Relaxed structures: Ta3W2Mo

Films of Ta3W2Mo with (11-20) faces were cut to different thicknesses. Each has the bulk's composition, and bare surfaces. The in-plane lattice was held at the bulk's, and all atoms relaxed.

The (11-20) surface of Ta3W2Mo (P3m1), 4.6 Å film, relaxed in r2SCAN:
12
Lattice="5.5329 0 0 0 7.9295 0 0 0 15.2769" pbc="T T F"
Ta 1.859 1.312 6.468
Ta 2.757 3.974 6.518
Ta 0.919 6.605 6.531
Mo 0.032 3.958 6.635
W 3.648 6.63 6.644
W 4.617 1.309 6.677
W 3.648 2.665 8.632
W 4.617 5.274 8.6
Mo 0.032 7.923 8.642
Ta 0.919 2.64 8.746
Ta 2.757 0.01 8.759
Ta 1.859 5.277 8.809

The (11-20) surface of Ta3W2Mo (P3m1), 4.6 Å film, relaxed in PBEsol:
12
Lattice="5.5208 0 0 0 7.8652 0 0 0 15.2769" pbc="T T F"
Ta 1.851 1.304 6.487
Ta 2.75 3.945 6.529
Ta 0.921 6.547 6.541
Mo 0.031 3.924 6.649
W 3.644 6.576 6.648
W 4.605 1.3 6.681
W 3.644 2.643 8.628
W 4.605 5.233 8.596
Mo 0.031 7.856 8.628
Ta 2.75 0.012 8.748
Ta 0.921 2.614 8.736
Ta 1.851 5.237 8.79

The (11-20) surface of Ta3W2Mo (P3m1), 6.8 Å film, relaxed in r2SCAN:
18
Lattice="5.5329 0 0 0 7.9295 0 0 0 17.5538" pbc="T T F"
Ta 1.865 1.312 6.438
Ta 2.801 3.996 6.493
Ta 0.878 6.578 6.487
W 4.624 1.318 6.618
Mo 0 3.93 6.562
W 3.67 6.646 6.574
Mo 0.003 0.006 8.777
Ta 2.756 -0.001 8.777
Ta 0.93 2.647 8.777
W 3.68 2.645 8.777
Ta 1.846 5.286 8.777
W 4.606 5.29 8.777
W 4.624 1.318 10.936
Mo 0 3.93 10.992
W 3.67 6.646 10.979
Ta 1.865 1.312 11.116
Ta 2.801 3.996 11.061
Ta 0.878 6.578 11.067

The (11-20) surface of Ta3W2Mo (P3m1), 6.8 Å film, relaxed in PBEsol:
18
Lattice="5.5208 0 0 0 7.8652 0 0 0 17.5538" pbc="T T F"
Ta 1.858 1.303 6.457
Ta 2.792 3.963 6.504
Ta 0.881 6.524 6.501
W 4.613 1.308 6.631
Mo 5.519 3.902 6.583
W 3.666 6.589 6.587
Mo 0.003 0.005 8.777
Ta 2.75 0 8.777
Ta 0.927 2.623 8.777
W 3.672 2.624 8.777
Ta 1.842 5.243 8.777
W 4.597 5.247 8.777
W 4.613 1.308 10.923
Mo 5.519 3.902 10.971
Ta 2.792 3.963 11.049
W 3.666 6.589 10.967
Ta 1.858 1.303 11.097
Ta 0.881 6.524 11.053

The (11-20) surface of Ta3W2Mo (P3m1), 9.1 Å film, relaxed in r2SCAN:
24
Lattice="5.5329 0 0 0 7.9295 0 0 0 19.8306" pbc="T T F"
Ta 1.863 1.312 6.435
Ta 2.809 3.976 6.5
Ta 0.874 6.594 6.495
W 4.622 1.315 6.632
Mo 5.529 3.947 6.56
W 3.678 6.632 6.581
Ta 2.768 0.001 8.767
Mo 5.53 0.003 8.768
Ta 0.913 2.645 8.759
W 3.684 2.645 8.764
Ta 1.849 5.287 8.762
W 4.61 5.29 8.759
Ta 1.849 1.322 11.068
W 4.61 1.325 11.072
Ta 2.768 3.966 11.064
Mo 5.53 3.967 11.063
Ta 0.913 6.609 11.071
W 3.684 6.609 11.067
W 3.678 2.667 13.249
W 4.622 5.28 13.199
Ta 2.809 0.012 13.331
Ta 0.874 2.629 13.335
Mo 5.529 7.912 13.27
Ta 1.863 5.277 13.396

The (11-20) surface of Ta3W2Mo (P3m1), 9.1 Å film, relaxed in PBEsol:
24
Lattice="5.5208 0 0 0 7.8652 0 0 0 19.8306" pbc="T T F"
Ta 1.856 1.304 6.465
Ta 2.801 3.946 6.52
Ta 0.875 6.54 6.519
W 4.61 1.305 6.647
Mo 5.513 3.915 6.59
W 3.675 6.577 6.601
Ta 2.763 0.002 8.773
Mo 5.518 0.001 8.774
Ta 0.912 2.621 8.767
W 3.678 2.624 8.771
Ta 1.844 5.244 8.769
W 4.6 5.247 8.766
Ta 1.844 1.311 11.061
W 4.6 1.314 11.064
Ta 2.763 3.935 11.057
Mo 5.518 3.933 11.057
Ta 0.912 6.554 11.063
W 3.678 6.557 11.06
W 3.675 2.645 13.23
W 4.61 5.237 13.184
Mo 5.513 7.848 13.24
Ta 2.801 0.014 13.311
Ta 0.875 2.607 13.311
Ta 1.856 5.237 13.365
